Relaxed structures: Y6VO12

One point defect at a time was put into Y6VO12: O vacancy (next to 4 Y); O vacancy (next to 1 V); Cu interstitial. The perfect cell has 38 atoms. Its lattice was held, and the atoms relaxed.

Y6VO12 (R-3), spin-polarized, relaxed in PBEsol:
{"group": "R-3", "cell": {"a": 9.603, "c": 9.208}, "sites": [["O", "18f", 0.038, 0.2251, 0.4025], ["O", "18f", 0.0425, 0.1855, 0.8907], ["V", "3a", 0, 0, 0], ["Y", "18f", 0.052, 0.263, 0.6502]]}

A neutral O vacancy (next to 4 Y) in Y6VO12 (R-3), 38-atom cell, spin-polarized, relaxed in PBEsol:
37
Lattice="4.8013 -2.7721 6.1386 -4.8013 -2.7721 6.1386 0 -5.5441 -6.1386" pbc="T T T"
O 1.982 -5.845 -2.462
O -1.294 -7.134 -2.447
O -1.903 -5.087 -0.791
O 1.126 -3.903 -0.815
O 0.742 -7.413 -0.632
Y -1.454 -7.25 -0.19
Y 2.243 -5.931 -0.195
Y -0.766 -3.318 0.071
O 3.246 -7.98 1.036
O -3.662 -7.087 0.958
O 0.493 -1.513 1.033
O -1.044 -6.725 2.035
O 1.703 -5.918 2.14
O -0.476 -3.968 2.125
Y -0.823 -8.967 2.833
Y 3.267 -4.444 2.885
Y -2.582 -3.204 2.945
Y -3.02 -6.563 3.142
Y 2.469 -7.987 3.162
V 0.076 -5.559 3.199
Y 0.742 -2.143 3.244
O 0.46 -7.092 4.086
O -1.501 -5.194 4.105
O 1.106 -4.373 4.102
O -0.523 -9.613 5.103
O 3.685 -4.07 5.134
O -3.26 -3.135 5.121
V 0.023 -11.068 6.103
Y 0.781 -7.703 6.328
Y -2.308 -5.125 6.281
Y 1.48 -3.785 6.317
O -1.261 -7.098 6.717
O -0.774 -3.665 6.735
O 1.915 -5.874 6.868
O -2.019 -5.272 8.554
O 1.223 -3.966 8.6
O 0.624 -7.578 8.706

A neutral O vacancy (next to 1 V) in Y6VO12 (R-3), 38-atom cell, spin-polarized, relaxed in PBEsol:
37
Lattice="4.8013 -2.7721 6.1386 -4.8013 -2.7721 6.1386 0 -5.5441 -6.1386" pbc="T T T"
O -1.241 -7.125 -2.453
O -0.737 -3.736 -2.482
O 2.102 -5.842 -2.324
O 0.691 -7.378 -0.598
O -1.93 -5.242 -0.586
O 1.243 -3.896 -0.623
Y -0.813 -3.396 -0.272
Y -1.522 -7.31 -0.218
Y 2.088 -5.855 -0.065
V 0.102 -0.213 0.137
O 3.324 -7.752 0.673
O -3.752 -7.116 0.927
O 0.543 -1.557 1.102
O -0.503 -3.973 1.992
O -1.104 -6.682 2.062
O 1.5 -5.968 2.178
Y -0.761 -8.857 2.768
Y -2.587 -3.083 2.839
V -0.113 -5.352 2.949
Y 3.342 -4.563 2.924
Y 2.446 -7.928 3.335
Y -3.316 -6.558 3.261
Y 0.848 -2.114 3.361
O -1.512 -5.186 4.098
O 1.054 -4.339 4.063
O 0.416 -7.658 4.233
O -3.395 -3.014 5.043
O 3.756 -4.007 5.148
Y 1.513 -3.745 6.25
Y 0.854 -7.639 6.379
Y -2.144 -5.248 6.368
O 1.998 -5.808 6.744
O -0.76 -3.661 6.708
O -1.243 -7.195 6.815
O 1.285 -3.93 8.447
O 0.767 -7.404 8.65
O -1.955 -5.259 8.601

A neutral O vacancy (next to 1 V) in Y6VO12 (R-3), 38-atom cell, spin-polarized, relaxed in r2SCAN:
37
Lattice="4.8307 -2.789 6.1746 -4.8307 -2.789 6.1746 0 -5.578 -6.1746" pbc="T T T"
O -1.25 -7.173 -2.47
O -0.749 -3.762 -2.499
O 2.116 -5.873 -2.341
O 0.702 -7.422 -0.604
O -1.935 -5.278 -0.579
O 1.249 -3.916 -0.621
Y -0.818 -3.418 -0.272
Y -1.522 -7.35 -0.214
Y 2.101 -5.891 -0.064
V 0.103 -0.206 0.136
O 3.362 -7.789 0.662
O -3.766 -7.174 0.946
O 0.547 -1.551 1.098
O -0.507 -3.993 2.002
O -1.097 -6.714 2.086
O 1.495 -6.004 2.197
Y -0.764 -8.917 2.788
Y 3.367 -4.588 2.95
Y -2.617 -3.091 2.853
V -0.118 -5.368 2.956
Y -3.34 -6.601 3.28
Y 2.457 -7.981 3.362
Y 0.852 -2.114 3.372
O -1.509 -5.214 4.118
O 1.053 -4.365 4.076
O 0.419 -7.766 4.281
O -3.44 -3.005 5.064
O 3.775 -4.034 5.185
Y 1.518 -3.774 6.274
Y 0.86 -7.698 6.423
Y -2.144 -5.29 6.402
O -0.775 -3.682 6.745
O 2.003 -5.845 6.776
O -1.247 -7.247 6.859
O 1.297 -3.943 8.48
O 0.777 -7.45 8.708
O -1.969 -5.296 8.654

A neutral Cu interstitial in Y6VO12 (R-3), 38-atom cell, spin-polarized, relaxed in PBEsol:
{"group": "R3", "cell": {"a": 9.603, "c": 18.416}, "sites": [["Cu", "3a", 0, 0, 0.1256], ["O", "9b", 0.0269, 0.2166, 0.8026], ["O", "9b", 0.0347, 0.1823, 0.0566], ["O", "9b", 0.0375, 0.2297, 0.299], ["O", "9b", 0.0568, 0.1861, 0.5587], ["O", "9b", 0.1376, 0.6994, 0.3691], ["O", "9b", 0.1634, 0.7001, 0.8603], ["O", "9b", 0.1771, 0.1513, 0.9426], ["O", "9b", 0.1858, 0.1383, 0.4464], ["V", "3a", 0, 0, 0.5045], ["V", "3a", 0, 0, 0.985], ["Y", "9b", 0.0443, 0.2554, 0.6812], ["Y", "9b", 0.0465, 0.4368, 0.8457], ["Y", "9b", 0.1104, 0.704, 0.4889], ["Y", "9b", 0.1281, 0.7137, 0.9913]]}

A neutral Cu interstitial in Y6VO12 (R-3), 38-atom cell, spin-polarized, relaxed in r2SCAN:
{"group": "R3", "cell": {"a": 9.661, "c": 18.524}, "sites": [["Cu", "3a", 0, 0, 0.1251], ["O", "9b", 0.0262, 0.2167, 0.8026], ["O", "9b", 0.0342, 0.1813, 0.0565], ["O", "9b", 0.0371, 0.2296, 0.2992], ["O", "9b", 0.056, 0.185, 0.5586], ["O", "9b", 0.1368, 0.6986, 0.369], ["O", "9b", 0.1631, 0.6996, 0.86], ["O", "9b", 0.1761, 0.1503, 0.9426], ["O", "9b", 0.1851, 0.1377, 0.4467], ["V", "3a", 0, 0, 0.5047], ["V", "3a", 0, 0, 0.9845], ["Y", "9b", 0.0441, 0.255, 0.681], ["Y", "9b", 0.0468, 0.4371, 0.8457], ["Y", "9b", 0.1105, 0.7035, 0.4889], ["Y", "9b", 0.1285, 0.7137, 0.9917]]}
